Computed properties of MgHg3S4 (I-42m)

MgHg3S4 was derived from BeHg3S4 (I-42m) by replacing Be by Mg.

Our DFT code relaxed the cell in r2SCAN, with our DFT code's soft PAW datasets, plane waves to 500 eV, Gaussian smearing of 0.02 eV. That geometry also served for the hybrid HSE06 (VASP).

Computing times, on virtual CPUs of a shared AMD EPYC server
Method | k-points | One run
r2SCAN (our DFT code) | 6×6×6 | 53 s on 1 CPU
r2SCAN (VASP) | 6×6×6 | not given
TASK (VASP) | 6×6×6 | not given
mBJ (VASP) | 6×6×6 | not given
DD-PBE0 (VASP) | 3×3×3 | not given
HSE06 (VASP) | 3×3×3 | not given
One run is the wall time to compute the 8-atom cell from scratch, at fixed geometry with those k-points, plus any analysis of its bands, orbitals and charges, which differs between methods. One run of DD-PBE0 (VASP) leaves out the run for its permittivity.

Spin-orbit coupling is left out of the properties listed below, though the crystal holds Hg. The formation energy's elemental references include the S8 molecule. For the thermal conductivity, force constants were fitted to randomly displaced supercells, with k-meshes of their own, for the phonons' Boltzmann equation with three-phonon, four-phonon and isotope scattering. The crystal is perfect, ordered and at its 0 K volume, and conduction and scattering by electrons are left out. With r2SCAN or PBEsol, half of about 90 measured crystals came within a fifth and nine in ten within a factor of 2, not counting the softest and most anharmonic, for which no value is given. Heat that tunnels between modes is added, by Wigner's formula. Where vibrations are sensitive to thermal motion, as here, PBEsol has typically come out a sixth too low. A random alloy can conduct several times less than an ordered one, and tens of times less if its masses differ widely. A learned potential lacks long-range dipole forces, and is typically 10 to 25% from DFT.

Tetragonal, I-42m (No. 121), with a = 5.859 Å, c = 11.709 Å
Mg 2b (0, 0, 1/2)
S 8i (0.259, 0.259, 0.1211)
Hg 2a (0, 0, 0), 4d (0, 1/2, 1/4)

Property | r2SCAN | HSE06
Band gap (eV) | 0.78 | 1.37
Formation energy (eV/atom) | −0.581 | n/a
Volume per atom (Å³) | 25.12 | n/a
Mean lattice thermal conductivity at 300 K (W/(m K)) | 0.730 | n/a

In r2SCAN the gap is direct; the valence edge is mainly S p; the conduction edge is mainly Hg s and S s. In VASP, r2SCAN gives a mean lattice thermal conductivity at 300 K of 0.622 W/(m K). PBEsol in the program VASP disagrees on the mean lattice thermal conductivity at 300 K, giving 1.040 W/(m K). All-electron LDA in the program FLEUR disagrees on the band gap, giving 0.22 eV.

At 0 K, r2SCAN finds no imaginary vibration at the zone centre.